Relaxed structures: V4InC2As

In V4InC2As, every V atom was replaced by Ti or Mo. Each began in the structure of V4InC2As, and the atoms and the lattice relaxed within its symmetry.

V4InC2As (P-6m2), relaxed in WC (GPAW):
{"group": "P-6m2", "cell": {"a": 3.039, "c": 12.395}, "sites": [["As", "1b", 0, 0, 0.5], ["C", "2h", "1/3", "2/3", 0.2668], ["In", "1e", "2/3", "1/3", 0], ["V", "2g", 0, 0, 0.1856], ["V", "2i", "2/3", "1/3", 0.3546]]}

V4InC2As (P-6m2), relaxed in r2SCAN-L (VASP):
{"group": "P-6m2", "cell": {"a": 3.071, "c": 12.403}, "sites": [["As", "1b", 0, 0, 0.5], ["C", "2h", "1/3", "2/3", 0.2678], ["In", "1e", "2/3", "1/3", 0], ["V", "2g", 0, 0, 0.1871], ["V", "2i", "2/3", "1/3", 0.3558]]}

V4InC2As (P-6m2), relaxed in r2SCAN+D3(BJ)-ATM (our DFT code):
{"group": "P-6m2", "cell": {"a": 3.045, "c": 12.351}, "sites": [["As", "1b", 0, 0, 0.5], ["C", "2h", "1/3", "2/3", 0.2677], ["In", "1e", "2/3", "1/3", 0], ["V", "2g", 0, 0, 0.1869], ["V", "2i", "2/3", "1/3", 0.3563]]}

V4InC2As (P-6m2), relaxed in HSE12s (our DFT code):
{"group": "P-6m2", "cell": {"a": 3.024, "c": 12.255}, "sites": [["As", "1b", 0, 0, 0.5], ["C", "2h", "1/3", "2/3", 0.2679], ["In", "1e", "2/3", "1/3", 0], ["V", "2g", 0, 0, 0.1887], ["V", "2i", "2/3", "1/3", 0.3574]]}

Ti4InC2As (P-6m2), relaxed in PBEsol (our DFT code):
{"group": "P-6m2", "cell": {"a": 3.128, "c": 13.041}, "sites": [["As", "1b", 0, 0, 0.5], ["C", "2h", "1/3", "2/3", 0.2669], ["In", "1e", "2/3", "1/3", 0], ["Ti", "2g", 0, 0, 0.1836], ["Ti", "2i", "2/3", "1/3", 0.3547]]}

Ti4InC2As (P-6m2), relaxed in r2SCAN-L (VASP):
{"group": "P-6m2", "cell": {"a": 3.173, "c": 13.066}, "sites": [["As", "1b", 0, 0, 0.5], ["C", "2h", "1/3", "2/3", 0.2684], ["In", "1e", "2/3", "1/3", 0], ["Ti", "2g", 0, 0, 0.1848], ["Ti", "2i", "2/3", "1/3", 0.3566]]}

Ti4InC2As (P-6m2), relaxed in r2SCAN+D3(BJ)-ATM (our DFT code):
{"group": "P-6m2", "cell": {"a": 3.154, "c": 13.016}, "sites": [["As", "1b", 0, 0, 0.5], ["C", "2h", "1/3", "2/3", 0.268], ["In", "1e", "2/3", "1/3", 0], ["Ti", "2g", 0, 0, 0.1844], ["Ti", "2i", "2/3", "1/3", 0.3565]]}

Ti4InC2As (P-6m2), relaxed in HSE06 (our DFT code):
{"group": "P-6m2", "cell": {"a": 3.146, "c": 13.034}, "sites": [["As", "1b", 0, 0, 0.5], ["C", "2h", "1/3", "2/3", 0.2687], ["In", "1e", "2/3", "1/3", 0], ["Ti", "2g", 0, 0, 0.186], ["Ti", "2i", "2/3", "1/3", 0.357]]}

Ti4InC2As (P-6m2), relaxed in HSE12s (our DFT code):
{"group": "P-6m2", "cell": {"a": 3.142, "c": 13.008}, "sites": [["As", "1b", 0, 0, 0.5], ["C", "2h", "1/3", "2/3", 0.2689], ["In", "1e", "2/3", "1/3", 0], ["Ti", "2g", 0, 0, 0.1863], ["Ti", "2i", "2/3", "1/3", 0.3574]]}

Mo4InC2As (P-6m2), relaxed in PBEsol (our DFT code):
{"group": "P-6m2", "cell": {"a": 3.135, "c": 12.931}, "sites": [["As", "1b", 0, 0, 0.5], ["C", "2h", "1/3", "2/3", 0.2629], ["In", "1e", "2/3", "1/3", 0], ["Mo", "2g", 0, 0, 0.1818], ["Mo", "2i", "2/3", "1/3", 0.3514]]}

Mo4InC2As (P-6m2), relaxed in WC (GPAW):
{"group": "P-6m2", "cell": {"a": 3.142, "c": 12.933}, "sites": [["As", "1b", 0, 0, 0.5], ["C", "2h", "1/3", "2/3", 0.2626], ["In", "1e", "2/3", "1/3", 0], ["Mo", "2g", 0, 0, 0.1814], ["Mo", "2i", "2/3", "1/3", 0.351]]}

Mo4InC2As (P-6m2), relaxed in r2SCAN-L (VASP):
{"group": "P-6m2", "cell": {"a": 3.193, "c": 12.911}, "sites": [["As", "1b", 0, 0, 0.5], ["C", "2h", "1/3", "2/3", 0.2632], ["In", "1e", "2/3", "1/3", 0], ["Mo", "2g", 0, 0, 0.1838], ["Mo", "2i", "2/3", "1/3", 0.3525]]}

Mo4InC2As (P-6m2), relaxed in r2SCAN+D3(BJ)-ATM (our DFT code):
{"group": "P-6m2", "cell": {"a": 3.166, "c": 12.861}, "sites": [["As", "1b", 0, 0, 0.5], ["C", "2h", "1/3", "2/3", 0.2632], ["In", "1e", "2/3", "1/3", 0], ["Mo", "2g", 0, 0, 0.1835], ["Mo", "2i", "2/3", "1/3", 0.3528]]}

Mo4InC2As (P-6m2), relaxed in HSE06 (our DFT code):
{"group": "P-6m2", "cell": {"a": 3.14, "c": 12.921}, "sites": [["As", "1b", 0, 0, 0.5], ["C", "2h", "1/3", "2/3", 0.2636], ["In", "1e", "2/3", "1/3", 0], ["Mo", "2g", 0, 0, 0.1842], ["Mo", "2i", "2/3", "1/3", 0.3524]]}

Mo4InC2As (P-6m2), relaxed in HSE12s (our DFT code):
{"group": "P-6m2", "cell": {"a": 3.133, "c": 12.901}, "sites": [["As", "1b", 0, 0, 0.5], ["C", "2h", "1/3", "2/3", 0.2638], ["In", "1e", "2/3", "1/3", 0], ["Mo", "2g", 0, 0, 0.1847], ["Mo", "2i", "2/3", "1/3", 0.3527]]}

Mo4InC2As (P-6m2), held on the lattice of V4InC2As, relaxed in r2SCAN (our DFT code):
{"group": "P-6m2", "cell": {"a": 3.056, "c": 12.38}, "sites": [["As", "1b", 0, 0, 0.5], ["C", "2h", "1/3", "2/3", 0.2608], ["In", "1e", "2/3", "1/3", 0], ["Mo", "2g", 0, 0, 0.1767], ["Mo", "2i", "2/3", "1/3", 0.3526]]}

Mo4InC2As (P-6m2), held on the lattice of V4InC2As, relaxed in PBEsol (our DFT code):
{"group": "P-6m2", "cell": {"a": 3.023, "c": 12.377}, "sites": [["As", "1b", 0, 0, 0.5], ["C", "2h", "1/3", "2/3", 0.2605], ["In", "1e", "2/3", "1/3", 0], ["Mo", "2g", 0, 0, 0.1752], ["Mo", "2i", "2/3", "1/3", 0.3519]]}

Mo4InC2As (P-6m2), held on the lattice of V4InC2As, relaxed in r2SCAN-L (VASP):
{"group": "P-6m2", "cell": {"a": 3.071, "c": 12.405}, "sites": [["As", "1b", 0, 0, 0.5], ["C", "2h", "1/3", "2/3", 0.2607], ["In", "1e", "2/3", "1/3", 0], ["Mo", "2g", 0, 0, 0.1764], ["Mo", "2i", "2/3", "1/3", 0.3526]]}

Mo4InC2As (P-6m2), held on the lattice of V4InC2As, relaxed in r2SCAN+D3(BJ)-ATM (our DFT code):
{"group": "P-6m2", "cell": {"a": 3.045, "c": 12.35}, "sites": [["As", "1b", 0, 0, 0.5], ["C", "2h", "1/3", "2/3", 0.2608], ["In", "1e", "2/3", "1/3", 0], ["Mo", "2g", 0, 0, 0.1763], ["Mo", "2i", "2/3", "1/3", 0.3528]]}

Mo4InC2As (P-6m2), held on the lattice of V4InC2As, relaxed in HSE06 (our DFT code):
{"group": "P-6m2", "cell": {"a": 3.033, "c": 12.285}, "sites": [["As", "1b", 0, 0, 0.5], ["C", "2h", "1/3", "2/3", 0.261], ["In", "1e", "2/3", "1/3", 0], ["Mo", "2g", 0, 0, 0.1773], ["Mo", "2i", "2/3", "1/3", 0.3525]]}

Mo4InC2As (P-6m2), held on the lattice of V4InC2As, relaxed in HSE12s (our DFT code):
{"group": "P-6m2", "cell": {"a": 3.024, "c": 12.253}, "sites": [["As", "1b", 0, 0, 0.5], ["C", "2h", "1/3", "2/3", 0.2611], ["In", "1e", "2/3", "1/3", 0], ["Mo", "2g", 0, 0, 0.1777], ["Mo", "2i", "2/3", "1/3", 0.3528]]}
